Relaxed structures: TiCo2

In TiCo2, every Ti atom was replaced by Mn or W. Each began in the structure of TiCo2, and the atoms and the lattice relaxed within its symmetry.

TiCo2 (Fd-3m), relaxed in WC (GPAW):
{"group": "Fd-3m", "origin": 2, "cell": {"a": 6.575}, "sites": [["Co", "16d", 0, 0, 0.5], ["Ti", "8a", 0.125, 0.125, 0.125]]}

TiCo2 (Fd-3m), relaxed in TM (VASP):
{"group": "Fd-3m", "origin": 2, "cell": {"a": 6.578}, "sites": [["Co", "16d", 0, 0, 0.5], ["Ti", "8a", 0.125, 0.125, 0.125]]}

MnCo2 (Fd-3m), spin-polarized, relaxed in r2SCAN (VASP):
{"group": "Fd-3m", "origin": 2, "cell": {"a": 6.645}, "sites": [["Co", "16d", 0, 0, 0.5], ["Mn", "8a", 0.125, 0.125, 0.125]]}

MnCo2 (Fd-3m), spin-polarized, relaxed in WC (GPAW):
{"group": "Fd-3m", "origin": 2, "cell": {"a": 6.559}, "sites": [["Co", "16d", 0, 0, 0.5], ["Mn", "8a", 0.125, 0.125, 0.125]]}

MnCo2 (Fd-3m), spin-polarized, relaxed in TM (VASP):
{"group": "Fd-3m", "origin": 2, "cell": {"a": 6.571}, "sites": [["Co", "16d", 0, 0, 0.5], ["Mn", "8a", 0.125, 0.125, 0.125]]}

WCo2 (Fd-3m), spin-polarized, unstable to distortion according to a learned potential, relaxed in r2SCAN (VASP):
{"group": "Fd-3m", "origin": 2, "cell": {"a": 6.654}, "sites": [["Co", "16d", 0, 0, 0.5], ["W", "8a", 0.125, 0.125, 0.125]]}

WCo2 (Fd-3m), spin-polarized, unstable to distortion according to a learned potential, relaxed in TM (VASP) (doubtful):
{"group": "Fd-3m", "origin": 2, "cell": {"a": 6.564}, "sites": [["Co", "16d", 0, 0, 0.5], ["W", "8a", 0.125, 0.125, 0.125]]}

MnCo2 (Fd-3m), held on the lattice of TiCo2, spin-polarized, relaxed in r2SCAN (VASP):
{"group": "Fd-3m", "origin": 2, "cell": {"a": 6.58}, "sites": [["Co", "16d", 0, 0, 0.5], ["Mn", "8a", 0.125, 0.125, 0.125]]}

MnCo2 (Fd-3m), held on the lattice of TiCo2, spin-polarized, relaxed in PBEsol (VASP):
{"group": "Fd-3m", "origin": 2, "cell": {"a": 6.546}, "sites": [["Co", "16d", 0, 0, 0.5], ["Mn", "8a", 0.125, 0.125, 0.125]]}

MnCo2 (Fd-3m), held on the lattice of TiCo2, spin-polarized, relaxed in WC (GPAW):
{"group": "Fd-3m", "origin": 2, "cell": {"a": 6.575}, "sites": [["Co", "16d", 0, 0, 0.5], ["Mn", "8a", 0.125, 0.125, 0.125]]}

MnCo2 (Fd-3m), held on the lattice of TiCo2, spin-polarized, relaxed in TM (VASP):
{"group": "Fd-3m", "origin": 2, "cell": {"a": 6.578}, "sites": [["Co", "16d", 0, 0, 0.5], ["Mn", "8a", 0.125, 0.125, 0.125]]}
